Relaxed structures: HfZrS2Se2

Biaxial strain was applied to a sheet of HfZrS2Se2 in its plane. Positive strain is tensile. Only the atoms relaxed in the strained cells.

A sheet of HfZrS2Se2, relaxed in PBE (Quantum ESPRESSO):
6
Lattice="6.4541 0 0 0 3.7355 0 0 0 16.2439" pbc="T T F"
Se 1.058 1.868 6.502
S 4.319 0 6.717
Hf 0 0 8.122
Zr 3.227 1.868 8.122
S 2.135 0 9.527
Se 5.396 1.868 9.742

A sheet of HfZrS2Se2, -1.5% biaxial strain in its plane, relaxed in PBE (Quantum ESPRESSO):
6
Lattice="6.3573 0 0 0 3.6795 0 0 0 16.2439" pbc="T T F"
Se 1.044 1.84 6.479
S 4.253 0 6.69
Hf 0 0 8.122
Zr 3.179 1.84 8.122
S 2.104 0 9.554
Se 5.314 1.84 9.765

A sheet of HfZrS2Se2, -0.75% biaxial strain in its plane, relaxed in PBE (Quantum ESPRESSO):
6
Lattice="6.4057 0 0 0 3.7075 0 0 0 16.2439" pbc="T T F"
Se 1.051 1.854 6.49
S 4.286 0 6.703
Hf 0 0 8.122
Zr 3.203 1.854 8.122
S 2.12 0 9.54
Se 5.355 1.854 9.754

A sheet of HfZrS2Se2, +0.75% biaxial strain in its plane, relaxed in PBE (Quantum ESPRESSO):
6
Lattice="6.5025 0 0 0 3.7635 0 0 0 16.2439" pbc="T T F"
Se 1.066 1.882 6.514
S 4.352 0 6.731
Hf 0 0 8.122
Zr 3.251 1.882 8.122
S 2.151 0 9.513
Se 5.437 1.882 9.73

A sheet of HfZrS2Se2, +1.5% biaxial strain in its plane, relaxed in PBE (Quantum ESPRESSO):
6
Lattice="6.5509 0 0 0 3.7916 0 0 0 16.2439" pbc="T T F"
Se 1.073 1.896 6.526
S 4.385 0 6.745
Hf 0 0 8.122
Zr 3.275 1.896 8.122
S 2.166 0 9.499
Se 5.478 1.896 9.718
